Relaxed structures: Fe4ZnGa

Films of Fe4ZnGa with (010) faces were cut to different thicknesses. Each has the bulk's composition, and bare surfaces. Indices refer to the conventional cell of the ordered crystal (C2/m). On the hexagonal axes of the simpler crystal in which Zn and Ga aren't told apart, (010) is of the type {11-20}. The in-plane lattice was held at the bulk's, and all atoms relaxed.

The (010) surface of Fe4ZnGa (C2/m), 4.0 Å film, spin-polarized, relaxed in r2SCAN:
12
Lattice="7.0846 0.0052 0 -0.0066 5.0442 0 0 0 15.014" pbc="T T F"
Ga 3.542 0.003 6.362
Zn 3.539 2.525 6.408
Fe 5.897 0.947 6.509
Fe 1.176 1.582 6.507
Fe 5.902 3.467 6.507
Fe 1.181 4.102 6.509
Fe 2.363 0.943 8.507
Fe 4.726 1.583 8.505
Fe 2.352 3.466 8.505
Fe 4.715 4.107 8.507
Zn 0 0 8.606
Ga -0.003 2.522 8.651

The (010) surface of Fe4ZnGa (C2/m), 4.0 Å film, spin-polarized, relaxed in PBEsol:
12
Lattice="6.9796 0.0084 0 -0.0041 4.9926 0 0 0 15.014" pbc="T T F"
Ga 3.49 0.004 6.336
Zn 3.488 2.501 6.335
Fe 5.862 0.876 6.592
Fe 1.12 1.618 6.581
Fe 5.856 3.383 6.581
Fe 1.114 4.125 6.592
Fe 2.368 0.883 8.433
Fe 4.606 1.633 8.422
Fe 2.37 3.368 8.422
Fe 4.607 4.118 8.433
Zn 0 0 8.679
Ga -0.002 2.496 8.677

The (010) surface of Fe4ZnGa (C2/m), 6.0 Å film, spin-polarized, relaxed in r2SCAN:
18
Lattice="7.0846 0.0052 0 -0.0066 5.0442 0 0 0 17.0279" pbc="T T F"
Ga 3.542 0.003 6.427
Zn 3.539 2.525 6.444
Fe 5.889 0.972 6.46
Fe 1.185 1.556 6.461
Fe 5.893 3.494 6.461
Fe 1.189 4.077 6.46
Zn 0 0 8.514
Fe 2.358 0.913 8.514
Fe 4.726 1.617 8.514
Ga -0.003 2.522 8.514
Fe 2.352 3.433 8.514
Fe 4.72 4.136 8.514
Ga 3.542 0.003 10.601
Fe 5.889 0.972 10.567
Fe 1.185 1.556 10.567
Zn 3.539 2.525 10.584
Fe 5.893 3.494 10.567
Fe 1.189 4.077 10.567

The (010) surface of Fe4ZnGa (C2/m), 6.0 Å film, spin-polarized, relaxed in PBEsol:
18
Lattice="6.9796 0.0084 0 -0.0041 4.9926 0 0 0 17.0279" pbc="T T F"
Ga 3.49 0.004 6.404
Zn 3.488 2.501 6.415
Fe 1.167 1.507 6.547
Fe 5.809 3.494 6.547
Fe 5.797 0.988 6.554
Fe 1.178 4.013 6.554
Zn 0 0 8.514
Fe 2.349 0.842 8.514
Fe 4.628 1.666 8.514
Ga -0.002 2.496 8.514
Fe 2.347 3.335 8.514
Fe 4.626 4.159 8.514
Fe 5.797 0.988 10.474
Fe 1.167 1.507 10.481
Fe 5.809 3.494 10.481
Fe 1.178 4.013 10.474
Ga 3.49 0.004 10.624
Zn 3.488 2.501 10.613

The (010) surface of Fe4ZnGa (C2/m), 8.1 Å film, spin-polarized, relaxed in r2SCAN:
24
Lattice="7.0846 0.0052 0 -0.0066 5.0442 0 0 0 19.0419" pbc="T T F"
Ga 3.542 0.003 6.4
Fe 5.894 0.95 6.444
Fe 1.172 1.581 6.45
Zn 3.539 2.525 6.424
Fe 5.906 3.468 6.45
Fe 1.184 4.099 6.444
Zn 0 0 8.52
Fe 2.354 0.925 8.483
Fe 4.729 1.605 8.484
Ga -0.003 2.522 8.542
Fe 2.349 3.445 8.484
Fe 4.724 4.124 8.483
Ga 3.542 0.003 10.5
Zn 3.539 2.525 10.522
Fe 5.894 0.925 10.558
Fe 1.185 1.599 10.559
Fe 5.893 3.45 10.559
Fe 1.184 4.124 10.558
Zn 0 0 12.618
Fe 2.367 0.943 12.592
Fe 4.73 1.58 12.598
Ga -0.003 2.522 12.642
Fe 2.348 3.47 12.598
Fe 4.711 4.106 12.592

The (010) surface of Fe4ZnGa (C2/m), 8.1 Å film, spin-polarized, relaxed in PBEsol:
24
Lattice="6.9796 0.0084 0 -0.0041 4.9926 0 0 0 19.0419" pbc="T T F"
Ga 3.49 0.004 6.429
Zn 3.488 2.501 6.439
Fe 5.808 0.986 6.53
Fe 1.165 1.511 6.538
Fe 5.81 3.49 6.538
Fe 1.168 4.015 6.53
Zn 0 0 8.517
Fe 2.333 0.896 8.514
Fe 4.65 1.611 8.509
Ga -0.002 2.496 8.517
Fe 2.326 3.39 8.509
Fe 4.642 4.105 8.514
Ga 3.49 0.004 10.525
Fe 5.817 0.898 10.533
Fe 1.154 1.605 10.528
Zn 3.488 2.501 10.525
Fe 5.821 3.396 10.528
Fe 1.158 4.103 10.533
Fe 2.322 0.99 12.504
Fe 4.659 1.523 12.512
Fe 2.316 3.478 12.512
Fe 4.653 4.011 12.504
Zn 0 0 12.603
Ga -0.002 2.496 12.612
